Relaxed structures: Hf2Ge

Biaxial strain was applied to Hf2Ge in the (001) plane. Positive strain is tensile. The atoms and the rest of the lattice relaxed, so that the only stress is the imposed one.

Hf2Ge (I4/mcm), -2% biaxial strain in the (001) plane, relaxed in PBE (GPAW):
{"group": "I4/mcm", "cell": {"a": 6.499, "c": 5.391}, "sites": [["Ge", "4a", 0, 0, 0.25], ["Hf", "8h", 0.156, 0.344, 0.5]]}

Hf2Ge (I4/mcm), -1% biaxial strain in the (001) plane, relaxed in PBE (GPAW):
{"group": "I4/mcm", "cell": {"a": 6.566, "c": 5.357}, "sites": [["Ge", "4a", 0, 0, 0.25], ["Hf", "8h", 0.1558, 0.3442, 0]]}

Hf2Ge (I4/mcm), +1% biaxial strain in the (001) plane, relaxed in PBE (GPAW):
{"group": "I4/mcm", "cell": {"a": 6.698, "c": 5.293}, "sites": [["Ge", "4a", 0, 0, 0.25], ["Hf", "8h", 0.1552, 0.3448, 0]]}

Hf2Ge (I4/mcm), +2% biaxial strain in the (001) plane, relaxed in PBE (GPAW):
{"group": "I4/mcm", "cell": {"a": 6.764, "c": 5.257}, "sites": [["Ge", "4a", 0, 0, 0.25], ["Hf", "8h", 0.1548, 0.3452, 0]]}

Hf2Ge (I4/mcm), +2% biaxial strain in the (001) plane, other dimensions held, relaxed in PBE (GPAW):
{"group": "I4/mcm", "cell": {"a": 6.764, "c": 5.326}, "sites": [["Ge", "4a", 0, 0, 0.25], ["Hf", "8h", 0.1551, 0.3449, 0]]}
